Relaxed structures: Ni3Cu2Al5

A uniaxial stress strained Ni3Cu2Al5 along [110]. Positive strain is tensile. The atoms and the rest of the lattice relaxed, so that the only stress is the imposed one.

Ni3Cu2Al5 (P4/mmm), relaxed in PBEsol (SIESTA):
{"group": "P4/mmm", "cell": {"a": 2.884, "c": 14.734}, "sites": [["Al", "1d", 0.5, 0.5, 0.5], ["Al", "2h", 0.5, 0.5, 0.0962], ["Al", "2h", 0.5, 0.5, 0.3074], ["Cu", "2g", 0, 0, 0.2014], ["Ni", "1a", 0, 0, 0], ["Ni", "2g", 0, 0, 0.4026]]}

Ni3Cu2Al5 (P4/mmm), -3% uniaxial strain along [110], relaxed in PBE (VASP):
{"group": "Cmmm", "cell": {"a": 3.988, "b": 4.091, "c": 15.249}, "sites": [["Al", "2c", 0, 0.5, 0.5], ["Al", "4l", 0, 0.5, 0.0957], ["Al", "4l", 0, 0.5, 0.3081], ["Cu", "4k", 0, 0, 0.2016], ["Ni", "2a", 0, 0, 0], ["Ni", "4k", 0, 0, 0.4026]]}

Ni3Cu2Al5 (P4/mmm), -3% uniaxial strain along [110], relaxed in PBEsol (SIESTA):
{"group": "Cmmm", "cell": {"a": 3.956, "b": 4.052, "c": 15.123}, "sites": [["Al", "2c", 0, 0.5, 0.5], ["Al", "4l", 0, 0.5, 0.096], ["Al", "4l", 0, 0.5, 0.3077], ["Cu", "4k", 0, 0, 0.2016], ["Ni", "2a", 0, 0, 0], ["Ni", "4k", 0, 0, 0.4027]]}

Ni3Cu2Al5 (P4/mmm), -1.5% uniaxial strain along [110], relaxed in PBE (VASP):
{"group": "Cmmm", "cell": {"a": 4.049, "b": 4.098, "c": 15.078}, "sites": [["Al", "2c", 0, 0.5, 0.5], ["Al", "4l", 0, 0.5, 0.0958], ["Al", "4l", 0, 0.5, 0.3081], ["Cu", "4k", 0, 0, 0.2016], ["Ni", "2a", 0, 0, 0], ["Ni", "4k", 0, 0, 0.4025]]}

Ni3Cu2Al5 (P4/mmm), -1.5% uniaxial strain along [110], relaxed in PBEsol (SIESTA):
{"group": "Cmmm", "cell": {"a": 4.017, "b": 4.069, "c": 14.92}, "sites": [["Al", "2c", 0, 0.5, 0.5], ["Al", "4l", 0, 0.5, 0.0961], ["Al", "4l", 0, 0.5, 0.3076], ["Cu", "4k", 0, 0, 0.2015], ["Ni", "2a", 0, 0, 0], ["Ni", "4k", 0, 0, 0.4026]]}

Ni3Cu2Al5 (P4/mmm), +1.5% uniaxial strain along [110], relaxed in PBE (VASP):
{"group": "Cmmm", "cell": {"a": 4.123, "b": 4.173, "c": 14.7}, "sites": [["Al", "2c", 0, 0.5, 0.5], ["Al", "4l", 0, 0.5, 0.0961], ["Al", "4l", 0, 0.5, 0.3078], ["Cu", "4k", 0, 0, 0.2014], ["Ni", "2a", 0, 0, 0], ["Ni", "4k", 0, 0, 0.4024]]}

Ni3Cu2Al5 (P4/mmm), +1.5% uniaxial strain along [110], relaxed in PBEsol (SIESTA):
{"group": "Cmmm", "cell": {"a": 4.095, "b": 4.14, "c": 14.553}, "sites": [["Al", "2c", 0, 0.5, 0.5], ["Al", "4l", 0, 0.5, 0.0964], ["Al", "4l", 0, 0.5, 0.3073], ["Cu", "4k", 0, 0, 0.2014], ["Ni", "2a", 0, 0, 0], ["Ni", "4k", 0, 0, 0.4027]]}

Ni3Cu2Al5 (P4/mmm), +3% uniaxial strain along [110], relaxed in PBE (VASP):
{"group": "Cmmm", "cell": {"a": 4.141, "b": 4.234, "c": 14.494}, "sites": [["Al", "2c", 0, 0.5, 0.5], ["Al", "4l", 0, 0.5, 0.0963], ["Al", "4l", 0, 0.5, 0.3074], ["Cu", "4k", 0, 0, 0.2012], ["Ni", "2a", 0, 0, 0], ["Ni", "4k", 0, 0, 0.4024]]}

Ni3Cu2Al5 (P4/mmm), +3% uniaxial strain along [110], relaxed in PBEsol (SIESTA):
{"group": "Cmmm", "cell": {"a": 4.112, "b": 4.201, "c": 14.358}, "sites": [["Al", "2c", 0, 0.5, 0.5], ["Al", "4l", 0, 0.5, 0.0965], ["Al", "4l", 0, 0.5, 0.3068], ["Cu", "4k", 0, 0, 0.2011], ["Ni", "2a", 0, 0, 0], ["Ni", "4k", 0, 0, 0.4024]]}

Ni3Cu2Al5 (P4/mmm), +3% uniaxial strain along [110], other dimensions held, relaxed in PBE (VASP):
{"group": "Cmmm", "cell": {"a": 4.111, "b": 4.234, "c": 14.883}, "sites": [["Al", "2c", 0, 0.5, 0.5], ["Al", "4l", 0, 0.5, 0.0957], ["Al", "4l", 0, 0.5, 0.3084], ["Cu", "4k", 0, 0, 0.2015], ["Ni", "2a", 0, 0, 0], ["Ni", "4k", 0, 0, 0.4025]]}

Ni3Cu2Al5 (P4/mmm), +3% uniaxial strain along [110], other dimensions held, relaxed in PBEsol (SIESTA):
{"group": "Cmmm", "cell": {"a": 4.078, "b": 4.201, "c": 14.732}, "sites": [["Al", "2c", 0, 0.5, 0.5], ["Al", "4l", 0, 0.5, 0.0961], ["Al", "4l", 0, 0.5, 0.3077], ["Cu", "4k", 0, 0, 0.2015], ["Ni", "2a", 0, 0, 0], ["Ni", "4k", 0, 0, 0.4026]]}
